Relaxed structures: NiAl5

In NiAl5, every Ni atom was replaced by Ti, Ag or Ir. Each began in the structure of NiAl5, and the atoms and the lattice relaxed within its symmetry.

TiAl5 (C2/m), relaxed in PBE (VASP):
{"group": "C2/m", "cell": {"a": 14.598, "b": 2.903, "c": 4.924, "beta": 109.51}, "sites": [["Al", "2d", 0, 0.5, 0.5], ["Al", "4i", 0.1653, 0.5, 0.3282], ["Al", "4i", 0.1665, 0, 0.8367], ["Ti", "2a", 0, 0, 0]]}

IrAl5 (C2/m), relaxed in PBE (VASP):
{"group": "C2/m", "cell": {"a": 13.935, "b": 2.937, "c": 4.762, "beta": 109.74}, "sites": [["Al", "2d", 0, 0.5, 0.5], ["Al", "4i", 0.1588, 0.5, 0.3196], ["Al", "4i", 0.1661, 0, 0.8289], ["Ir", "2a", 0, 0, 0]]}

TiAl5 (C2/m), held on the lattice of NiAl5, relaxed in PBE (VASP):
{"group": "C2/m", "cell": {"a": 14.118, "b": 2.85, "c": 4.732, "beta": 109.29}, "sites": [["Al", "2d", 0, 0.5, 0.5], ["Al", "4i", 0.166, 0.5, 0.0041], ["Al", "4i", 0.1664, 0, 0.4986], ["Ti", "2a", 0, 0, 0]]}
